Relaxed structures from a DFT study of Au on C's site in SiC (F-43m)

They can include metastable forms and reference structures, such as a clean host or a free molecule. Learned potentials proposed many of the starting structures, and made any amorphous part.

A periodic cell (AuC35Si36, charge -1), relaxed in r2SCAN:
72
Lattice="0 -4.3567 8.7134 8.7134 0 4.3567 -4.3567 8.7134 0" pbc="T T T"
Au 1.148 1.045 1.141
C -1.143 3.323 1.078
Si -2.21 4.386 2.191
Si 0.024 6.497 2.186
Si -0.22 2.342 2.367
Si 2.446 -0.184 2.459
C 1.086 -1.149 3.342
C -1.155 1.079 3.344
C 1.105 3.299 3.291
C -1.09 5.434 3.278
C 3.263 5.438 3.26
C 1.101 7.609 3.263
C 3.394 1.108 3.391
Si 6.523 2.192 4.349
Si 2.177 6.514 4.345
Si 0.001 0.003 4.36
Si 4.421 -0.009 4.408
Si 2.198 2.189 4.354
Si -0.009 4.36 4.375
Si 4.352 4.363 4.354
Si -2.168 6.504 4.396
C 1.095 1.116 5.421
C 1.105 5.447 5.431
C 3.24 7.617 5.436
C 3.287 -1.094 5.451
C 5.492 1.096 5.482
C -1.098 3.265 5.451
C 3.276 3.277 5.451
C -3.275 5.423 5.473
C 5.422 5.469 5.451
Si -0.017 -2.17 6.517
Si 2.192 0.031 6.495
Si -0.005 2.188 6.533
Si 4.366 2.19 6.539
Si -2.186 4.34 6.542
Si 2.186 4.361 6.537
Si 0.033 6.534 6.518
Si 4.35 6.557 6.543
Si 6.552 0.003 6.555
C -1.03 5.419 7.542
C 5.451 -1.087 7.616
C 1.073 -1.032 7.552
C -1.096 1.101 7.622
C 3.275 1.091 7.611
C -3.289 3.244 7.603
C 1.094 3.263 7.616
C 5.434 3.278 7.634
C 3.261 5.457 7.626
Si 2.357 -2.016 8.47
Si 6.528 -2.165 8.705
Si -0.005 0.01 8.705
Si 4.369 0.006 8.695
Si -2.188 2.185 8.722
Si 2.181 2.171 8.697
Si 6.506 2.19 8.742
Si -0.018 4.342 8.693
Si 4.342 4.361 8.715
C 5.403 -3.268 9.767
C 3.294 -1.075 9.801
C 7.613 -1.078 9.799
C 1.112 1.063 9.798
C 5.424 1.093 9.813
C -1.032 3.202 9.803
C 3.25 3.262 9.791
Si 2.123 4.353 10.835
Si 4.356 -2.181 10.893
Si 2.19 -0.013 10.883
Si 6.528 0.009 10.896
Si 4.334 2.161 10.877
C 7.516 -3.244 11.871
C 5.439 -1.077 11.979
Si 4.145 4.284 12.86

A periodic cell (AuC35Si36, charge -1, atomic moments summing to 1.1 μB), relaxed in r2SCAN:
72
Lattice="0 -4.3567 8.7134 8.7134 0 4.3567 -4.3567 8.7134 0" pbc="T T T"
Au 1.131 1.149 1.058
C -1.155 3.333 1.081
Si -2.215 4.389 2.192
Si 0.027 6.492 2.183
Si 2.362 -0.197 2.376
Si -0.201 2.386 2.384
C 1.082 -1.151 3.335
C -1.145 1.089 3.332
C 3.331 1.089 3.329
C 1.105 3.333 3.325
C -1.094 5.44 3.28
C 3.265 5.438 3.265
C 1.092 7.606 3.264
Si 2.158 6.498 4.349
Si -0.007 0.001 4.362
Si 4.396 -0.01 4.387
Si 2.187 2.194 4.352
Si 6.531 2.185 4.357
Si -0.013 4.376 4.394
Si 4.352 4.359 4.354
Si -2.174 6.502 4.399
C 3.278 -1.091 5.444
C 1.089 1.116 5.417
C 3.276 3.272 5.447
C 1.093 5.446 5.45
C 5.421 5.469 5.45
C 3.204 7.569 5.447
C 5.472 1.094 5.468
C -1.096 3.269 5.454
C -3.275 5.421 5.477
Si -0.009 -2.179 6.535
Si 2.191 0.035 6.496
Si 6.548 0 6.55
Si -0.006 2.187 6.533
Si 4.362 2.192 6.54
Si 2.181 4.355 6.54
Si 0.027 6.542 6.527
Si 4.338 6.542 6.545
Si -2.183 4.339 6.553
C 1.071 -1.017 7.544
C 5.458 -1.085 7.621
C -1.092 1.094 7.62
C 3.276 1.097 7.612
C -3.284 3.205 7.58
C 1.092 3.258 7.619
C 5.436 3.277 7.634
C -1.029 5.425 7.557
C 3.261 5.444 7.632
Si 2.429 -1.92 8.466
Si 6.532 -2.171 8.707
Si -0.005 0.005 8.703
Si 4.391 0.024 8.694
Si -2.186 2.176 8.711
Si 2.182 2.171 8.698
Si 6.515 2.193 8.741
Si -0.009 4.342 8.697
Si 4.344 4.352 8.719
C 5.418 -3.271 9.779
C 7.616 -1.091 9.805
C 3.35 -1.02 9.819
C 1.112 1.059 9.796
C 5.448 1.095 9.803
C -1.034 3.199 9.802
C 3.253 3.256 9.795
Si 4.362 -2.175 10.892
Si 2.194 -0.01 10.893
Si 6.533 0.004 10.894
Si 4.34 2.145 10.867
Si 2.138 4.344 10.855
C 7.553 -3.27 11.92
C 5.447 -1.087 11.984
Si 4.16 4.174 12.896

A periodic cell (AuC35Si36, charge +1), relaxed in r2SCAN:
72
Lattice="0 -4.3567 8.7134 8.7134 0 4.3567 -4.3567 8.7134 0" pbc="T T T"
C -1.15 3.317 1.049
Au 0.99 1.294 1.208
Si -2.21 4.375 2.196
Si 0.031 6.497 2.176
Si 2.357 -0.176 2.314
Si -0.407 2.519 2.574
C 1.087 -1.112 3.277
C 3.303 1.083 3.279
C 1.135 3.298 3.305
C 3.27 5.433 3.26
C -1.089 5.453 3.267
C 1.099 7.606 3.259
C -1.185 1.038 3.363
Si 4.358 4.346 4.35
Si 2.17 6.499 4.339
Si -0.008 -0.009 4.371
Si 4.395 -0.018 4.374
Si 2.192 2.175 4.363
Si 6.521 2.176 4.352
Si -0.017 4.358 4.373
Si -2.167 6.514 4.379
C 3.285 -1.098 5.44
C 1.091 1.093 5.429
C 3.28 3.258 5.44
C 1.112 5.438 5.428
C 5.429 5.453 5.443
C 3.242 7.6 5.445
C 5.46 1.085 5.455
C -1.089 3.258 5.465
C -3.266 5.43 5.451
Si 0.003 -2.189 6.52
Si 2.198 0.02 6.5
Si 6.529 -0.009 6.546
Si 0.003 2.177 6.538
Si 4.36 2.181 6.536
Si -2.173 4.343 6.53
Si 2.192 4.346 6.527
Si 0.049 6.53 6.501
Si 4.348 6.526 6.531
C -1.01 5.415 7.546
C 1.093 -1.077 7.582
C 5.448 -1.099 7.619
C -1.084 1.08 7.617
C 3.28 1.079 7.614
C -3.266 3.237 7.607
C 1.109 3.252 7.614
C 5.421 3.267 7.631
C 3.267 5.445 7.62
Si 2.426 -2.029 8.476
Si 6.543 -2.178 8.704
Si 0.005 0.001 8.702
Si 4.393 0.016 8.698
Si -2.179 2.153 8.708
Si 2.191 2.165 8.699
Si 0.027 4.338 8.689
Si 4.344 4.352 8.711
Si 6.499 2.193 8.751
C 5.446 -3.278 9.785
C 3.317 -1.078 9.802
C 7.625 -1.103 9.808
C 1.107 1.062 9.791
C 5.435 1.089 9.827
C -1.052 3.225 9.782
C 3.265 3.254 9.799
Si 4.382 -2.186 10.882
Si 2.195 -0.008 10.883
Si 6.537 -0.007 10.895
Si 4.342 2.148 10.876
Si 2.16 4.336 10.861
C 7.604 -3.272 11.957
C 5.447 -1.1 11.976
Si 4.212 4.193 12.916

A periodic cell (AuC35Si36, charge +1, atomic moments summing to 1 μB), relaxed in r2SCAN:
72
Lattice="0 -4.3567 8.7134 8.7134 0 4.3567 -4.3567 8.7134 0" pbc="T T T"
Au 1.032 1.051 1.107
C -1.128 3.307 1.083
Si -2.212 4.385 2.192
Si 0.029 6.494 2.182
Si 2.421 -0.161 2.403
Si -0.223 2.393 2.424
C 1.095 -1.115 3.305
C -1.141 1.076 3.336
C 3.356 1.103 3.346
C 1.109 3.312 3.317
C -1.089 5.441 3.278
C 3.264 5.431 3.26
C 1.094 7.608 3.263
Si 2.163 6.496 4.345
Si 0.004 0.004 4.374
Si 4.418 -0.007 4.401
Si 2.195 2.187 4.372
Si 6.526 2.182 4.353
Si -0.008 4.373 4.393
Si 4.356 4.355 4.355
Si -2.168 6.508 4.394
C 3.287 -1.092 5.45
C 1.094 1.103 5.435
C 1.103 5.439 5.444
C 5.431 5.46 5.445
C 3.234 7.593 5.442
C 5.48 1.095 5.472
C -1.095 3.264 5.455
C 3.28 3.27 5.453
C -3.273 5.43 5.459
Si -0.01 -2.181 6.518
Si 2.193 0.025 6.505
Si 6.543 0.003 6.545
Si -0.001 2.181 6.537
Si 4.367 2.186 6.541
Si -2.186 4.345 6.531
Si 2.189 4.354 6.539
Si 0.043 6.537 6.512
Si 4.356 6.538 6.535
C 1.086 -1.068 7.588
C 5.454 -1.088 7.617
C -1.087 1.089 7.625
C 3.277 1.085 7.616
C -3.272 3.214 7.575
C 1.094 3.26 7.618
C 5.439 3.274 7.636
C -1.04 5.428 7.565
C 3.269 5.453 7.624
Si 2.372 -2.031 8.518
Si 6.537 -2.172 8.705
Si 0.001 0.005 8.711
Si 4.384 0.012 8.697
Si -2.185 2.169 8.714
Si 2.18 2.168 8.699
Si 0.006 4.348 8.695
Si 4.345 4.358 8.714
Si 6.502 2.188 8.752
C 5.42 -3.267 9.769
C 3.301 -1.074 9.803
C 7.623 -1.086 9.8
C 1.105 1.064 9.796
C 5.437 1.078 9.809
C -1.048 3.228 9.798
C 3.255 3.256 9.789
Si 2.128 4.345 10.834
Si 4.378 -2.179 10.89
Si 2.185 -0.008 10.887
Si 6.538 -0.001 10.896
Si 4.337 2.139 10.859
C 7.537 -3.256 11.892
C 5.447 -1.084 11.981
Si 4.12 4.17 12.808

A periodic cell (AuC35Si36, charge +3), relaxed in r2SCAN:
72
Lattice="0 -4.3567 8.7134 8.7134 0 4.3567 -4.3567 8.7134 0" pbc="T T T"
Au 1.083 1.083 1.091
C -1.122 3.307 1.076
Si -2.223 4.397 2.194
Si 0.035 6.492 2.185
Si 2.423 -0.24 2.42
Si -0.241 2.426 2.417
C 1.076 -1.12 3.303
C -1.118 1.085 3.302
C 3.305 1.102 3.299
C 1.106 3.302 3.297
C -1.09 5.445 3.276
C 3.267 5.437 3.264
C 1.091 7.616 3.265
Si 2.15 6.489 4.343
Si 0.001 0.008 4.383
Si 4.402 -0.008 4.392
Si 2.184 2.187 4.378
Si 6.512 2.183 4.359
Si -0.013 4.383 4.398
Si 4.354 4.352 4.354
Si -2.17 6.501 4.403
C 3.276 -1.088 5.448
C 1.083 1.109 5.436
C 3.273 3.27 5.445
C 5.43 5.457 5.44
C 5.456 1.1 5.46
C -1.094 3.27 5.454
C -3.277 5.434 5.457
C 1.104 5.438 5.451
C 3.234 7.596 5.456
Si -0.004 -2.177 6.511
Si 2.194 0.048 6.497
Si 6.522 0.011 6.536
Si -0.003 2.186 6.541
Si 4.358 2.192 6.537
Si 2.19 4.349 6.542
Si -2.187 4.356 6.524
Si 4.35 6.517 6.537
Si 0.045 6.551 6.509
C 1.075 -1.054 7.586
C 5.454 -1.084 7.622
C -1.09 1.091 7.622
C 3.273 1.095 7.619
C -3.262 3.233 7.595
C 1.09 3.267 7.621
C 5.441 3.275 7.631
C -1.06 5.436 7.592
C 3.265 5.448 7.627
Si 2.411 -1.939 8.475
Si 6.543 -2.172 8.708
Si 0.001 0.026 8.71
Si 4.391 0.034 8.693
Si -2.183 2.154 8.713
Si 2.179 2.179 8.702
Si 0.023 4.357 8.706
Si 4.344 4.358 8.715
Si 6.498 2.202 8.754
C 5.439 -3.26 9.785
C 3.303 -1.06 9.813
C 7.622 -1.085 9.802
C 1.103 1.078 9.793
C 5.449 1.084 9.814
C -1.057 3.233 9.787
C 3.261 3.261 9.799
Si 2.14 4.344 10.846
Si 4.385 -2.177 10.888
Si 2.182 0.013 10.884
Si 6.54 -0.003 10.899
Si 4.337 2.138 10.853
C 7.585 -3.253 11.946
C 5.447 -1.086 11.982
Si 4.11 4.118 12.824

A periodic cell (AuC35Si36, charge -3), relaxed in r2SCAN:
72
Lattice="0 -4.3567 8.7134 8.7134 0 4.3567 -4.3567 8.7134 0" pbc="T T T"
Au 1.262 1.069 1.051
C -1.146 3.333 1.082
Si -2.2 4.388 2.195
Si 0.028 6.495 2.196
Si -0.134 2.328 2.278
Si 2.39 -0.251 2.44
C -1.104 1.102 3.309
C 1.105 3.315 3.297
C -1.089 5.434 3.287
C 3.272 5.442 3.271
C 1.102 7.608 3.275
C 1.077 -1.19 3.386
C 3.354 1.093 3.373
Si 4.147 8.578 4.245
Si 2.196 2.196 4.348
Si 0.005 0.006 4.363
Si 4.401 -0.007 4.402
Si -2.169 2.193 4.376
Si 6.536 2.192 4.354
Si -0.011 4.371 4.386
Si 4.36 4.367 4.358
Si -2.165 6.495 4.416
Si 2.16 6.493 4.356
C 1.096 1.134 5.416
C 3.283 -1.087 5.457
C 5.49 1.099 5.476
C -1.094 3.28 5.462
C 3.278 3.283 5.452
C -3.273 5.418 5.496
C 1.087 5.446 5.456
C 5.429 5.472 5.459
C 3.197 7.553 5.461
Si -0.009 -2.167 6.548
Si 4.373 -2.17 6.544
Si 2.197 0.054 6.496
Si -0.005 2.195 6.54
Si 4.374 2.198 6.54
Si 2.183 4.366 6.549
Si 6.563 0.008 6.556
Si -2.181 4.353 6.572
Si 4.344 6.545 6.561
C 1.065 -0.97 7.515
C 5.465 -1.076 7.627
C -1.095 1.108 7.626
C 3.282 1.117 7.61
C -3.288 3.239 7.616
C 1.09 3.271 7.627
C 5.449 3.282 7.639
C -1.053 5.445 7.574
C 3.264 5.443 7.642
Si 2.39 -1.859 8.486
Si 6.529 -2.17 8.714
Si -0.002 0.016 8.699
Si 4.403 0.057 8.693
Si -2.18 2.194 8.723
Si 2.184 2.178 8.702
Si -0.031 4.354 8.711
Si 4.354 4.359 8.729
C 5.409 -3.265 9.788
C 7.617 -1.085 9.807
C 3.372 -0.969 9.817
C 1.121 1.061 9.802
C 5.472 1.116 9.805
C -1.009 3.172 9.807
C 3.258 3.261 9.8
Si 4.337 -2.171 10.892
Si 2.205 -0.002 10.89
Si 6.541 0.014 10.901
Si 4.35 2.16 10.881
Si 2.139 4.348 10.859
C 7.545 -3.269 11.917
C 5.449 -1.081 11.983

A periodic cell (AuC35Si36, charge -3, atomic moments summing to 0.9 μB), relaxed in r2SCAN:
72
Lattice="0 -4.3567 8.7134 8.7134 0 4.3567 -4.3567 8.7134 0" pbc="T T T"
Au 1.085 1.048 1.098
C -1.141 3.341 1.087
Si -2.205 4.391 2.193
Si 0.019 6.499 2.186
Si 2.391 -0.169 2.398
Si -0.168 2.373 2.37
C 1.086 -1.148 3.341
C -1.131 1.092 3.34
C 1.109 3.343 3.329
C -1.092 5.442 3.285
C 3.266 5.434 3.26
C 1.094 7.606 3.264
C 3.365 1.097 3.364
Si 2.17 6.502 4.348
Si 0 0.007 4.36
Si 4.41 -0.006 4.398
Si -2.192 2.19 4.386
Si 2.197 2.197 4.352
Si 6.547 2.189 4.353
Si -0.01 4.377 4.393
Si 4.352 4.361 4.354
Si -2.169 6.511 4.398
C 1.097 1.118 5.424
C 1.092 5.448 5.448
C 3.212 7.571 5.444
C 3.282 -1.087 5.452
C 5.492 1.097 5.474
C -1.095 3.272 5.457
C 3.278 3.276 5.455
C -3.275 5.424 5.474
C 5.419 5.466 5.452
Si -0.015 -2.175 6.534
Si 2.193 0.032 6.504
Si 6.572 0.008 6.547
Si -0.009 2.189 6.535
Si 4.37 2.19 6.537
Si 2.183 4.362 6.538
Si 0.025 6.541 6.524
Si 4.341 6.553 6.541
Si -2.187 4.342 6.552
C 5.458 -1.081 7.613
C 1.079 -1.027 7.559
C -1.093 1.095 7.621
C 3.278 1.098 7.61
C -3.281 3.193 7.561
C 1.088 3.267 7.62
C 5.44 3.278 7.635
C -1.048 5.437 7.556
C 3.262 5.45 7.63
Si 2.349 -2.002 8.533
Si 6.528 -2.169 8.706
Si -0.002 0.007 8.707
Si 4.383 0.02 8.692
Si -2.19 2.182 8.71
Si 2.18 2.173 8.697
Si -0.032 4.349 8.697
Si 4.343 4.357 8.716
C 5.403 -3.27 9.768
C 7.618 -1.087 9.799
C 3.327 -1.034 9.802
C 1.116 1.066 9.8
C 5.441 1.09 9.793
C -1.038 3.194 9.799
C 3.253 3.256 9.785
Si 2.129 4.346 10.84
Si 4.352 -2.175 10.89
Si 2.196 -0.011 10.89
Si 6.534 0.005 10.89
Si 4.336 2.145 10.862
C 7.524 -3.261 11.876
C 5.447 -1.085 11.982
Si 4.143 4.192 12.846

A periodic cell (AuC35Si36, charge -2, atomic moments summing to 0.6 μB), relaxed in r2SCAN:
72
Lattice="0 -4.3567 8.7134 8.7134 0 4.3567 -4.3567 8.7134 0" pbc="T T T"
Au 1.131 0.982 1.048
C -1.13 3.314 1.08
Si -2.202 4.382 2.188
Si 0.009 6.508 2.187
Si -0.138 2.317 2.319
Si 2.41 -0.185 2.448
C -1.124 1.09 3.314
C 1.102 3.316 3.299
C -1.097 5.436 3.279
C 3.258 5.434 3.258
C 1.089 7.609 3.263
C 1.077 -1.156 3.351
C 3.369 1.108 3.375
Si 2.192 2.195 4.35
Si 6.536 2.188 4.344
Si 4.351 4.362 4.348
Si 2.157 6.498 4.341
Si -0.003 0.003 4.357
Si 4.404 -0.01 4.399
Si -0.018 4.362 4.376
Si -2.175 6.505 4.398
C 1.091 1.12 5.42
C -1.104 3.268 5.45
C 3.273 3.278 5.448
C 1.08 5.438 5.439
C 5.425 5.466 5.448
C 3.192 7.562 5.446
C 3.279 -1.092 5.453
C 5.489 1.094 5.47
C -3.279 5.417 5.475
Si -0.019 -2.175 6.53
Si 2.186 0.032 6.499
Si 6.556 -0.002 6.548
Si -0.013 2.191 6.534
Si 4.367 2.192 6.534
Si 2.179 4.36 6.537
Si 0.017 6.534 6.528
Si 4.342 6.554 6.542
Si -2.191 4.342 6.554
C 1.067 -1.019 7.549
C 5.45 -1.085 7.613
C -1.098 1.097 7.62
C 3.275 1.098 7.603
C -3.285 3.212 7.577
C 1.086 3.265 7.616
C 5.441 3.274 7.628
C -1.056 5.436 7.566
C 3.259 5.448 7.627
Si 2.352 -1.969 8.518
Si 6.525 -2.168 8.702
Si -0.006 0.01 8.702
Si 4.381 0.024 8.688
Si -2.192 2.189 8.709
Si 2.176 2.171 8.691
Si 6.523 2.186 8.727
Si -0.029 4.348 8.691
Si 4.344 4.354 8.71
C 5.4 -3.271 9.766
C 7.614 -1.084 9.795
C 3.328 -1.025 9.804
C 1.104 1.071 9.798
C 5.445 1.092 9.792
C -1.041 3.208 9.796
C 3.25 3.254 9.782
Si 2.125 4.343 10.836
Si 4.35 -2.174 10.889
Si 2.191 -0.009 10.881
Si 6.53 0.005 10.892
Si 4.335 2.15 10.868
C 7.51 -3.256 11.87
C 5.443 -1.082 11.979
Si 4.095 4.19 12.842

A periodic cell (AuC35Si36, charge -2, atomic moments summing to 1.4 μB), relaxed in r2SCAN:
72
Lattice="0 -4.3567 8.7134 8.7134 0 4.3567 -4.3567 8.7134 0" pbc="T T T"
Au 1.092 1.138 1.095
C -1.156 3.344 1.083
Si -2.212 4.391 2.197
Si 0.024 6.496 2.187
Si 2.362 -0.196 2.363
Si -0.215 2.396 2.403
C 1.081 -1.146 3.33
C 3.327 1.092 3.323
C 1.108 3.338 3.33
C -1.092 5.444 3.285
C 3.265 5.436 3.26
C 1.095 7.607 3.263
C -1.149 1.087 3.353
Si 2.189 2.196 4.35
Si 2.17 6.505 4.346
Si -0.006 0.002 4.364
Si 4.398 -0.008 4.379
Si 6.539 2.189 4.356
Si -0.009 4.375 4.392
Si 4.35 4.356 4.351
Si -2.171 6.513 4.394
C 3.282 -1.087 5.443
C 1.094 1.114 5.423
C 3.275 3.27 5.45
C 1.101 5.45 5.447
C 3.219 7.576 5.448
C 5.477 1.095 5.467
C -1.093 3.271 5.458
C -3.273 5.425 5.471
C 5.416 5.465 5.451
Si -0.008 -2.175 6.534
Si 2.193 0.03 6.502
Si 6.56 0.006 6.549
Si -0.007 2.186 6.537
Si 4.366 2.193 6.539
Si -2.181 4.341 6.549
Si 2.183 4.356 6.539
Si 0.033 6.547 6.517
Si 4.339 6.544 6.545
C -1.029 5.431 7.542
C 5.459 -1.082 7.615
C 1.078 -1.028 7.553
C -1.093 1.089 7.619
C 3.277 1.098 7.609
C -3.278 3.202 7.574
C 1.091 3.261 7.62
C 5.436 3.277 7.637
C 3.261 5.444 7.632
Si 2.398 -1.972 8.488
Si 6.531 -2.17 8.706
Si -0.003 -0.001 8.704
Si 4.385 0.021 8.69
Si -2.188 2.172 8.707
Si 2.181 2.173 8.697
Si 6.514 2.195 8.749
Si -0.018 4.345 8.694
Si 4.342 4.353 8.718
C 5.417 -3.273 9.776
C 7.617 -1.092 9.803
C 3.336 -1.032 9.807
C 1.112 1.062 9.796
C 5.438 1.093 9.803
C -1.039 3.192 9.794
C 3.253 3.256 9.792
Si 4.357 -2.175 10.889
Si 2.193 -0.015 10.891
Si 6.532 -0.001 10.893
Si 4.338 2.148 10.868
Si 2.143 4.345 10.857
C 7.564 -3.267 11.92
C 5.445 -1.091 11.982
Si 4.182 4.179 12.891

A periodic cell (AuC35Si36, atomic moments summing to 0.5 μB), relaxed in r2SCAN:
72
Lattice="0 -4.3567 8.7134 8.7134 0 4.3567 -4.3567 8.7134 0" pbc="T T T"
C -1.155 3.329 1.05
Au 0.991 1.171 1.223
Si -2.207 4.378 2.195
Si 0.031 6.493 2.176
Si 2.41 -0.163 2.362
Si -0.361 2.504 2.527
C 1.096 -1.121 3.296
C 3.36 1.087 3.335
C 1.137 3.309 3.313
C -1.086 5.448 3.271
C 3.269 5.432 3.259
C 1.101 7.601 3.259
C -1.167 1.045 3.354
Si 6.527 2.181 4.345
Si 2.171 6.5 4.344
Si 0.001 -0.007 4.364
Si 4.417 -0.017 4.393
Si 2.202 2.177 4.359
Si -0.015 4.355 4.374
Si 4.359 4.354 4.352
Si -2.163 6.511 4.383
C 3.289 -1.098 5.446
C 1.097 1.097 5.427
C 3.283 3.264 5.445
C 1.103 5.439 5.435
C 5.428 5.462 5.446
C 3.241 7.601 5.435
C 5.482 1.089 5.468
C -1.091 3.26 5.465
C -3.268 5.427 5.455
Si -0.006 -2.186 6.518
Si 2.197 0.016 6.502
Si 6.544 -0.009 6.548
Si 0.002 2.179 6.534
Si 4.366 2.182 6.537
Si -2.18 4.339 6.535
Si 2.193 4.353 6.53
Si 0.04 6.53 6.512
Si 4.352 6.543 6.53
C 1.092 -1.074 7.58
C 5.447 -1.095 7.617
C -1.086 1.089 7.618
C 3.279 1.078 7.612
C -3.278 3.232 7.594
C 1.105 3.255 7.612
C 5.424 3.27 7.631
C -1.031 5.422 7.555
C 3.269 5.453 7.62
Si 2.362 -2.068 8.522
Si 6.539 -2.174 8.703
Si 0.001 0 8.7
Si 4.385 0.009 8.699
Si -2.183 2.17 8.711
Si 2.188 2.163 8.696
Si 6.511 2.192 8.74
Si 0.007 4.338 8.686
Si 4.344 4.355 8.71
C 5.424 -3.275 9.769
C 3.305 -1.087 9.796
C 7.624 -1.094 9.804
C 1.112 1.057 9.791
C 5.434 1.089 9.815
C -1.037 3.215 9.789
C 3.257 3.254 9.792
Si 2.138 4.341 10.84
Si 4.377 -2.186 10.887
Si 2.197 -0.015 10.882
Si 6.537 0.001 10.892
Si 4.341 2.149 10.871
C 7.554 -3.267 11.899
C 5.446 -1.089 11.974
Si 4.179 4.227 12.871

A periodic cell (AuC35Si36, atomic moments summing to 1.5 μB), relaxed in r2SCAN:
72
Lattice="0 -4.3567 8.7134 8.7134 0 4.3567 -4.3567 8.7134 0" pbc="T T T"
Au 1.111 1.054 1.074
C -1.137 3.321 1.083
Si -2.211 4.388 2.189
Si 0.027 6.489 2.182
Si 2.38 -0.213 2.399
Si -0.16 2.374 2.352
C 1.081 -1.156 3.34
C -1.119 1.093 3.31
C 3.335 1.091 3.33
C 1.105 3.328 3.318
C -1.092 5.438 3.283
C 3.264 5.433 3.263
C 1.092 7.604 3.265
Si 0.003 0.003 4.365
Si 4.404 -0.007 4.39
Si 2.189 2.19 4.355
Si 6.531 2.182 4.355
Si -0.01 4.374 4.395
Si 4.354 4.357 4.354
Si -2.175 6.497 4.406
Si 2.155 6.491 4.352
C 3.282 -1.091 5.449
C 1.091 1.115 5.421
C 3.275 3.271 5.448
C 5.425 5.462 5.449
C 3.207 7.566 5.448
C 5.476 1.092 5.468
C -1.096 3.269 5.455
C -3.274 5.418 5.476
C 1.087 5.438 5.454
Si -0.008 -2.182 6.53
Si 2.189 0.039 6.493
Si 6.55 0.002 6.543
Si -0.006 2.184 6.534
Si 4.368 2.189 6.535
Si 2.181 4.352 6.541
Si 0.03 6.54 6.526
Si 4.344 6.535 6.543
Si -2.19 4.341 6.55
C 5.457 -1.085 7.619
C 1.078 -1.023 7.553
C -1.091 1.09 7.62
C 3.278 1.095 7.61
C -3.276 3.197 7.574
C 1.088 3.259 7.621
C 5.441 3.276 7.633
C -1.056 5.438 7.582
C 3.262 5.441 7.631
Si 2.364 -1.952 8.516
Si 6.534 -2.175 8.709
Si -0.002 0.008 8.705
Si 4.393 0.025 8.696
Si -2.187 2.168 8.712
Si 2.179 2.168 8.7
Si 6.518 2.191 8.738
Si -0.008 4.347 8.703
Si 4.346 4.353 8.721
C 5.42 -3.271 9.777
C 7.621 -1.09 9.802
C 3.332 -1.033 9.808
C 1.11 1.061 9.796
C 5.453 1.086 9.795
C -1.036 3.2 9.798
C 3.254 3.252 9.794
Si 4.367 -2.18 10.888
Si 2.192 -0.006 10.887
Si 6.536 0 10.892
Si 4.343 2.136 10.859
Si 2.137 4.344 10.85
C 7.554 -3.27 11.917
C 5.447 -1.088 11.982
Si 4.15 4.156 12.871

A periodic cell (AuC35Si36, charge +2, atomic moments summing to 0.5 μB), relaxed in r2SCAN:
72
Lattice="0 -4.3567 8.7134 8.7134 0 4.3567 -4.3567 8.7134 0" pbc="T T T"
Au 1.076 1.212 1.103
C -1.139 3.312 1.081
Si -2.225 4.393 2.194
Si 0.03 6.495 2.18
Si 2.374 -0.198 2.359
Si -0.293 2.418 2.461
C 1.08 -1.112 3.293
C -1.164 1.072 3.345
C 3.297 1.094 3.286
C 1.103 3.3 3.301
C -1.093 5.446 3.275
C 3.264 5.435 3.262
C 1.093 7.612 3.262
Si 2.162 6.498 4.342
Si -0.007 0.004 4.38
Si 4.396 -0.008 4.379
Si 2.181 2.183 4.369
Si 6.516 2.183 4.36
Si -0.013 4.377 4.392
Si 4.352 4.351 4.353
Si -2.172 6.51 4.392
C 3.281 -1.089 5.441
C 1.086 1.103 5.433
C 3.273 3.265 5.443
C 1.113 5.442 5.436
C 5.425 5.459 5.442
C 5.456 1.094 5.457
C -1.095 3.267 5.456
C -3.272 5.434 5.458
C 3.236 7.601 5.451
Si 0 -2.18 6.52
Si 2.195 0.037 6.498
Si 6.524 0.006 6.543
Si -0.002 2.182 6.539
Si 4.359 2.189 6.537
Si -2.179 4.353 6.529
Si 2.189 4.351 6.536
Si 0.053 6.543 6.499
Si 4.346 6.525 6.537
C 1.086 -1.061 7.586
C 5.453 -1.088 7.62
C -1.089 1.087 7.624
C 3.277 1.09 7.617
C -3.268 3.238 7.603
C 1.097 3.259 7.618
C 5.433 3.274 7.635
C -1.017 5.424 7.551
C 3.265 5.447 7.625
Si 2.454 -1.965 8.447
Si 6.541 -2.174 8.708
Si 0.001 0.012 8.712
Si 4.391 0.028 8.698
Si -2.184 2.157 8.713
Si 2.183 2.173 8.702
Si 0.024 4.349 8.697
Si 4.343 4.358 8.716
Si 6.49 2.194 8.763
C 5.441 -3.268 9.786
C 3.313 -1.062 9.81
C 7.622 -1.093 9.807
C 1.103 1.07 9.794
C 5.436 1.088 9.827
C -1.056 3.231 9.789
C 3.26 3.259 9.8
Si 4.382 -2.18 10.884
Si 2.182 0.001 10.885
Si 6.537 -0.004 10.9
Si 4.336 2.146 10.869
Si 2.15 4.344 10.856
C 7.595 -3.262 11.957
C 5.445 -1.093 11.981
Si 4.167 4.164 12.886
